Tetragonal Sr2HfSnO6 from first principles

This crystal was modelled from Sr2HfSnO6 (I4/m; itself made from SrSnO3 by substitution) by rearranging the Sn and Hf atoms into a pattern of space group P4/mbm.

How was it computed?
PBEsol: plane-wave DFT (VASP), gave the structure
HSE06@PBE: hybrid DFT (GPAW), at the PBEsol geometry
MACE-MPA-0: machine-learned potential, relaxed for itself
rSCAN: meta-GGA DFT (VASP), at the PBEsol geometry

Computing times, on virtual CPUs of a shared server
Method | k-points | One run
PBEsol (VASP) | 4×4×3 | not given
rSCAN (VASP) | 4×4×3 | not given
HSE06@PBE (GPAW) | 2×2×2 | 4.7 min on 6 CPUs
MACE-MPA-0 | n/a | 1 s on 1 CPU
One run is the wall time to compute the 20-atom cell from scratch, at fixed geometry with those k-points, plus any analysis of its bands, orbitals and charges, which differs between methods.

Where are the atoms?
The crystal is tetragonal, P4/mbm (No. 127), with a = 5.704 Å, c = 8.207 Å. Its sites are O 4g (0.195, 0.305, 0), 4h (0.305, 0.195, 1/2), 4e (0, 0, 0.250); Sr 4f (0, 1/2, 0.249); Sn 2a (0, 0, 0); Hf 2b (0, 0, 1/2). Sr has 8 O at 2.58 to 2.85 Å; Hf has 6 O at 2.05 to 2.06 Å; Sn has 6 O at 2.05 to 2.07 Å.

What does the calculation predict?
Property | Method and value
Band gap (eV) | PBEsol gives 2.97, HSE06@PBE gives 4.70, rSCAN gives 3.64
Formation energy (eV/atom) | PBEsol gives −2.933, MACE-MPA-0 gives −2.967
Volume per atom (Å³) | PBEsol gives 13.35, MACE-MPA-0 gives 13.78
Harmonic-mean electron mass (m_e) | PBEsol gives 0.369

In PBEsol the gap is nearly direct in this ordered cell; the valence edge is mainly O p; the conduction edge is mainly Sn s, O p and O s.

What is known of its stability?
At 0 K, MACE-MPA-0 finds it unstable, with imaginary vibration at the zone centre (down to 67i cm⁻¹). In PBEsol another ordering, of space group I4/m, lies 7 meV/atom lower.